Relaxed structures: Pb2SeTe

In Pb2SeTe, every Pb atom was replaced by Zn, Ge, Cd or Sn. Each began in the structure of Pb2SeTe, and the atoms and the lattice relaxed within its symmetry.

Ge2SeTe (R-3m), unstable to distortion according to a learned potential, relaxed in LDA (GPAW):
{"group": "R-3m", "cell": {"a": 4.02, "c": 19.615}, "sites": [["Ge", "6c", 0, 0, 0.2555], ["Se", "3a", 0, 0, 0], ["Te", "3b", 0, 0, 0.5]]}

Cd2SeTe (R-3m), unstable to distortion according to a learned potential, relaxed in LDA (GPAW):
{"group": "R-3m", "cell": {"a": 4.032, "c": 20.152}, "sites": [["Cd", "6c", 0, 0, 0.2557], ["Se", "3a", 0, 0, 0], ["Te", "3b", 0, 0, 0.5]]}

Sn2SeTe (R-3m), relaxed in LDA (GPAW):
{"group": "R-3m", "cell": {"a": 4.286, "c": 20.885}, "sites": [["Se", "3a", 0, 0, 0], ["Sn", "6c", 0, 0, 0.2557], ["Te", "3b", 0, 0, 0.5]]}

Sn2SeTe (R-3m), held on the lattice of Pb2SeTe, relaxed in LDA (GPAW):
{"group": "R-3m", "cell": {"a": 4.382, "c": 21.449}, "sites": [["Se", "3a", 0, 0, 0], ["Sn", "6c", 0, 0, 0.2555], ["Te", "3b", 0, 0, 0.5]]}
